Relaxed structures: Pd5CuSn2

One point defect at a time was put into Pd5CuSn2: Pd vacancy (site 1 of 3); Sn vacancy; N interstitial. The perfect cell has 32 atoms. Its lattice was held, and the atoms relaxed.

Pd5CuSn2 (Pbam), relaxed in r2SCAN+D3(BJ)-ATM:
{"group": "Pbam", "cell": {"a": 5.587, "b": 11.108, "c": 4.008}, "sites": [["Cu", "2c", 0, 0.5, 0], ["Pd", "2a", 0, 0, 0], ["Pd", "4g", 0.0319, 0.2566, 0], ["Pd", "4h", 0.2187, 0.6128, 0.5], ["Sn", "4h", 0.2194, 0.8677, 0.5]]}

A neutral Pd vacancy (site 1 of 3) in Pd5CuSn2 (Pbam), 32-atom cell, relaxed in r2SCAN:
{"group": "C2/m", "cell": {"a": 11.21, "b": 8.037, "c": 11.148, "beta": 90.0}, "sites": [["Cu", "2c", 0, 0, 0.5], ["Cu", "2d", 0, 0.5, 0.5], ["Cu", "4i", 0.2486, 0.5, 0.0009], ["Pd", "2b", 0, 0.5, 0], ["Pd", "4i", 0.0192, 0, 0.2528], ["Pd", "4i", 0.0198, 0.5, 0.2565], ["Pd", "4i", 0.2297, 0.5, 0.7592], ["Pd", "4i", 0.2302, 0, 0.7576], ["Pd", "4i", 0.2493, 0.5, 0.5002], ["Pd", "8j", 0.1061, 0.2494, 0.612], ["Pd", "8j", 0.142, 0.2476, 0.109], ["Sn", "8j", 0.1043, 0.2448, 0.8692], ["Sn", "8j", 0.1437, 0.2491, 0.3659]]}

A neutral Pd vacancy (site 1 of 3) in Pd5CuSn2 (Pbam), 32-atom cell, relaxed in PBEsol:
{"group": "C2/m", "cell": {"a": 11.135, "b": 7.983, "c": 11.076, "beta": 90.0}, "sites": [["Cu", "2c", 0, 0, 0.5], ["Cu", "2d", 0, 0.5, 0.5], ["Cu", "4i", 0.2488, 0.5, 0.0006], ["Pd", "2b", 0, 0.5, 0], ["Pd", "4i", 0.0174, 0, 0.2525], ["Pd", "4i", 0.0174, 0.5, 0.2556], ["Pd", "4i", 0.2317, 0.5, 0.7586], ["Pd", "4i", 0.2323, 0, 0.7565], ["Pd", "4i", 0.2493, 0.5, 0.5004], ["Pd", "8j", 0.1081, 0.2494, 0.6139], ["Pd", "8j", 0.1407, 0.2482, 0.1113], ["Sn", "8j", 0.1062, 0.244, 0.8706], ["Sn", "8j", 0.1415, 0.2492, 0.367]]}

A neutral Pd vacancy (site 1 of 3) in Pd5CuSn2 (Pbam), 32-atom cell, relaxed in r2SCAN+D3(BJ)-ATM:
{"group": "C2/m", "cell": {"a": 11.173, "b": 8.015, "c": 11.108, "beta": 90.0}, "sites": [["Cu", "2c", 0, 0, 0.5], ["Cu", "2d", 0, 0.5, 0.5], ["Cu", "4i", 0.2488, 0.5, 0.001], ["Pd", "2b", 0, 0.5, 0], ["Pd", "4i", 0.0191, 0, 0.2525], ["Pd", "4i", 0.0197, 0.5, 0.2564], ["Pd", "4i", 0.2296, 0.5, 0.7592], ["Pd", "4i", 0.2304, 0, 0.7574], ["Pd", "4i", 0.2492, 0.5, 0.5002], ["Pd", "8j", 0.1062, 0.2494, 0.6122], ["Pd", "8j", 0.1419, 0.2475, 0.1092], ["Sn", "8j", 0.1043, 0.2443, 0.8695], ["Sn", "8j", 0.1435, 0.2491, 0.3661]]}

A neutral Sn vacancy in Pd5CuSn2 (Pbam), 32-atom cell, relaxed in r2SCAN:
31
Lattice="-5.6051 0 -4.0187 5.6051 0 -4.0187 0 -11.148 0" pbc="T T T"
Pd 1.612 -9.891 -6.028
Sn -1.152 -9.724 -6.028
Sn 1.599 -7.052 -6.028
Pd -1.19 -6.825 -6.028
Pd 1.192 -4.316 -6.028
Sn -1.604 -4.008 -6.028
Pd -1.609 -1.248 -6.028
Pd 2.544 -2.685 -4.051
Cu 2.774 -0.029 -4.062
Pd -2.584 -8.441 -4.027
Pd 3.021 -8.441 -4.01
Pd -5.4 -8.298 -4.037
Pd 0.205 -8.298 -4
Pd -2.791 -5.551 -4.03
Cu -0.005 -5.57 -4.017
Pd 2.815 -5.551 -4.007
Cu 5.6 -5.57 -4.02
Pd -0.215 -2.854 -4.036
Pd 5.39 -2.854 -4.002
Pd -3.062 -2.685 -3.986
Pd -5.563 -0.044 -3.993
Cu -2.831 -0.029 -3.976
Pd 0.042 -0.044 -4.045
Pd 1.621 -9.912 -2.009
Sn -1.192 -9.74 -2.009
Sn 1.608 -7.051 -2.009
Pd -1.225 -6.809 -2.009
Pd 1.189 -4.319 -2.009
Sn -1.632 -4.017 -2.009
Sn 1.204 -1.487 -2.009
Pd -1.607 -1.259 -2.009

A neutral Sn vacancy in Pd5CuSn2 (Pbam), 32-atom cell, relaxed in PBEsol:
31
Lattice="-5.5677 0 -3.9916 5.5677 0 -3.9916 0 -11.0756 0" pbc="T T T"
Pd 1.588 -9.821 -5.987
Sn -1.168 -9.668 -5.987
Sn 1.57 -6.997 -5.987
Pd -1.201 -6.793 -5.987
Pd 1.199 -4.266 -5.987
Sn -1.58 -3.996 -5.987
Pd -1.571 -1.257 -5.987
Pd -2.584 -8.376 -3.998
Pd 2.983 -8.376 -3.986
Pd -5.381 -8.254 -4.005
Pd 0.187 -8.254 -3.978
Pd -2.775 -5.514 -3.999
Cu -0.006 -5.532 -3.992
Pd 2.793 -5.514 -3.984
Cu 5.561 -5.532 -3.991
Pd -0.195 -2.826 -4.012
Pd 5.372 -2.826 -3.971
Pd -3.024 -2.672 -3.957
Pd 2.544 -2.672 -4.027
Pd -5.521 -0.045 -3.962
Cu -2.807 -0.027 -3.953
Pd 0.046 -0.045 -4.021
Cu 2.76 -0.027 -4.03
Pd 1.594 -9.83 -1.996
Sn -1.199 -9.683 -1.996
Sn 1.577 -6.999 -1.996
Pd -1.227 -6.783 -1.996
Pd 1.196 -4.277 -1.996
Sn -1.597 -4.003 -1.996
Sn 1.214 -1.47 -1.996
Pd -1.585 -1.262 -1.996

A neutral Sn vacancy in Pd5CuSn2 (Pbam), 32-atom cell, relaxed in r2SCAN+D3(BJ)-ATM:
31
Lattice="-5.5867 0 -4.0076 5.5867 0 -4.0076 0 -11.1079 0" pbc="T T T"
Pd 1.61 -9.861 -6.011
Sn -1.15 -9.69 -6.011
Sn 1.591 -7.025 -6.011
Pd -1.189 -6.801 -6.011
Pd 1.186 -4.295 -6.011
Sn -1.603 -3.997 -6.011
Pd -1.598 -1.248 -6.011
Pd -2.576 -8.408 -4.015
Pd 3.011 -8.408 -4.001
Pd -5.382 -8.273 -4.024
Pd 0.205 -8.273 -3.992
Cu -0.006 -5.551 -4.007
Cu 5.58 -5.551 -4.008
Pd -2.784 -5.529 -4.018
Pd 2.802 -5.529 -3.998
Pd -0.217 -2.843 -4.027
Pd 5.37 -2.843 -3.988
Pd -3.057 -2.671 -3.968
Pd 2.53 -2.671 -4.047
Pd -5.537 -0.049 -3.976
Cu -2.817 -0.026 -3.967
Pd 0.049 -0.049 -4.039
Cu 2.77 -0.026 -4.048
Pd 1.616 -9.874 -2.004
Sn -1.186 -9.706 -2.004
Sn 1.6 -7.025 -2.004
Pd -1.221 -6.788 -2.004
Pd 1.184 -4.3 -2.004
Sn -1.625 -4.005 -2.004
Sn 1.203 -1.481 -2.004
Pd -1.603 -1.254 -2.004

A neutral N interstitial in Pd5CuSn2 (Pbam), 32-atom cell, relaxed in r2SCAN:
33
Lattice="-5.6051 0 -4.0187 5.6051 0 -4.0187 0 -11.148 0" pbc="T T T"
Sn -1.267 -9.624 -6.173
Sn 1.234 -1.463 -6.079
Pd 1.535 -9.813 -6.029
Sn 1.504 -6.969 -5.996
Pd -1.28 -6.769 -6.023
Pd 1.175 -4.273 -6.027
Sn -1.623 -4.051 -6.025
Pd -1.567 -1.231 -6.018
Cu 2.849 -11.086 -4.019
N -1.47 -9.942 -4.019
Pd 2.894 -8.304 -4.019
Pd -5.487 -8.184 -4.019
Pd -2.749 -8.214 -4.019
Pd 0.12 -8.235 -4.019
Cu -0.036 -5.55 -4.019
Pd -2.878 -5.497 -4.019
Pd 2.781 -5.46 -4.019
Cu 5.545 -5.516 -4.019
Pd -0.225 -2.903 -4.019
Pd 5.366 -2.852 -4.019
Pd -3.017 -2.712 -4.019
Pd 2.554 -2.609 -4.019
Pd 0.221 -0.148 -4.019
Pd -5.603 -0.003 -4.019
Cu -2.928 -0.049 -4.019
Pd 1.535 -9.813 -2.009
Sn 1.504 -6.969 -2.041
Pd -1.28 -6.769 -2.014
Pd 1.175 -4.273 -2.01
Sn -1.623 -4.051 -2.012
Sn 1.234 -1.463 -1.959
Pd -1.567 -1.231 -2.02
Sn -1.267 -9.624 -1.864

A neutral N interstitial in Pd5CuSn2 (Pbam), 32-atom cell, relaxed in PBEsol:
33
Lattice="-5.5677 0 -3.9916 5.5677 0 -3.9916 0 -11.0756 0" pbc="T T T"
Sn -1.286 -9.577 -6.16
Pd 1.506 -9.741 -5.987
Sn 1.47 -6.916 -5.959
Pd -1.294 -6.742 -5.98
Pd 1.19 -4.23 -5.987
Sn -1.586 -4.034 -5.984
Sn 1.249 -1.443 -6.023
Pd -1.539 -1.235 -5.979
Cu 2.806 -11.035 -3.992
N -1.447 -9.83 -3.992
Pd -2.754 -8.169 -3.992
Pd 0.088 -8.198 -3.992
Pd 2.844 -8.242 -3.992
Pd -5.472 -8.134 -3.992
Pd -2.856 -5.462 -3.992
Cu -0.038 -5.512 -3.992
Cu 5.508 -5.48 -3.992
Pd 2.757 -5.438 -3.992
Pd -0.19 -2.866 -3.992
Pd 5.365 -2.823 -3.992
Pd -2.97 -2.692 -3.992
Pd 2.575 -2.623 -3.992
Pd 0.178 -0.123 -3.992
Pd -5.554 -0.009 -3.992
Cu -2.889 -0.033 -3.992
Pd 1.506 -9.741 -1.996
Sn 1.47 -6.916 -2.024
Pd -1.294 -6.742 -2.004
Pd 1.19 -4.23 -1.996
Sn -1.586 -4.034 -1.999
Sn 1.249 -1.443 -1.96
Pd -1.539 -1.235 -2.004
Sn -1.286 -9.577 -1.823

A neutral N interstitial in Pd5CuSn2 (Pbam), 32-atom cell, relaxed in r2SCAN+D3(BJ)-ATM:
33
Lattice="-5.5867 0 -4.0076 5.5867 0 -4.0076 0 -11.1079 0" pbc="T T T"
Sn -1.265 -9.589 -6.156
Sn 1.233 -1.456 -6.062
Pd 1.53 -9.776 -6.013
Sn 1.497 -6.943 -5.98
Pd -1.277 -6.747 -6.007
Pd 1.172 -4.255 -6.01
Sn -1.615 -4.038 -6.009
Pd -1.56 -1.227 -5.999
Cu 2.84 -11.046 -4.008
N -1.468 -9.911 -4.008
Pd 2.883 -8.274 -4.008
Pd -5.47 -8.156 -4.008
Pd -2.74 -8.186 -4.008
Pd 0.118 -8.207 -4.008
Pd -2.869 -5.478 -4.008
Cu -0.038 -5.53 -4.008
Cu 5.526 -5.496 -4.008
Pd 2.77 -5.442 -4.008
Pd -0.221 -2.89 -4.008
Pd 5.352 -2.838 -4.008
Pd -3.005 -2.705 -4.008
Pd 2.549 -2.601 -4.008
Cu -2.925 -0.052 -4.008
Pd 0.222 -0.145 -4.008
Pd 1.53 -9.776 -2.002
Sn 1.497 -6.943 -2.035
Pd -1.277 -6.747 -2.008
Pd 1.172 -4.255 -2.005
Sn -1.615 -4.038 -2.006
Sn 1.233 -1.456 -1.954
Pd -1.56 -1.227 -2.016
Sn -1.265 -9.589 -1.86
Pd -0.001 -0.001 0
